Relaxed structures: MgCd4S4Te

In MgCd4S4Te, every Cd atom was replaced by Mn, Zn or Hg. Each began in the structure of MgCd4S4Te, and the atoms and the lattice relaxed within its symmetry.

MgCd4S4Te (I-4m2), relaxed in r2SCAN (VASP):
{"group": "I-4m2", "cell": {"a": 4.253, "c": 29.438}, "sites": [["Cd", "4e", 0, 0, 0.1887], ["Cd", "4e", 0, 0, 0.4088], ["Mg", "2a", 0, 0, 0], ["S", "4f", 0, 0.5, 0.0427], ["S", "4f", 0, 0.5, 0.6398], ["Te", "2c", 0, 0.5, 0.25]]}

MgCd4S4Te (I-4m2), relaxed in PBEsol (VASP):
{"group": "I-4m2", "cell": {"a": 4.221, "c": 29.219}, "sites": [["Cd", "4e", 0, 0, 0.1888], ["Cd", "4e", 0, 0, 0.4083], ["Mg", "2a", 0, 0, 0], ["S", "4f", 0, 0.5, 0.0434], ["S", "4f", 0, 0.5, 0.6402], ["Te", "2c", 0, 0.5, 0.25]]}

MgMn4S4Te (I-4m2), spin-polarized, relaxed in PBEsol (VASP):
{"group": "I-4m2", "cell": {"a": 3.994, "c": 28.481}, "sites": [["Mg", "2a", 0, 0, 0], ["Mn", "4e", 0, 0, 0.1874], ["Mn", "4e", 0, 0, 0.4045], ["S", "4f", 0, 0.5, 0.0496], ["S", "4f", 0, 0.5, 0.6426], ["Te", "2c", 0, 0.5, 0.25]]}

MgZn4S4Te (I-4m2), relaxed in PBEsol (VASP):
{"group": "I-4m2", "cell": {"a": 3.944, "c": 27.662}, "sites": [["Mg", "2a", 0, 0, 0], ["S", "4f", 0, 0.5, 0.0518], ["S", "4f", 0, 0.5, 0.6441], ["Te", "2c", 0, 0.5, 0.25], ["Zn", "4e", 0, 0, 0.1903], ["Zn", "4e", 0, 0, 0.4022]]}

MgZn4S4Te (I-4m2), held on the lattice of MgCd4S4Te, relaxed in r2SCAN (VASP):
{"group": "I-4m2", "cell": {"a": 4.254, "c": 29.423}, "sites": [["Mg", "2a", 0, 0, 0], ["S", "4f", 0, 0.5, 0.0512], ["S", "4f", 0, 0.5, 0.644], ["Te", "2c", 0, 0.5, 0.25], ["Zn", "4e", 0, 0, 0.1911], ["Zn", "4e", 0, 0, 0.4024]]}

MgZn4S4Te (I-4m2), held on the lattice of MgCd4S4Te, relaxed in PBEsol (VASP):
{"group": "I-4m2", "cell": {"a": 4.223, "c": 29.202}, "sites": [["Mg", "2a", 0, 0, 0], ["S", "4f", 0, 0.5, 0.052], ["S", "4f", 0, 0.5, 0.6444], ["Te", "2c", 0, 0.5, 0.25], ["Zn", "4e", 0, 0, 0.1913], ["Zn", "4e", 0, 0, 0.402]]}
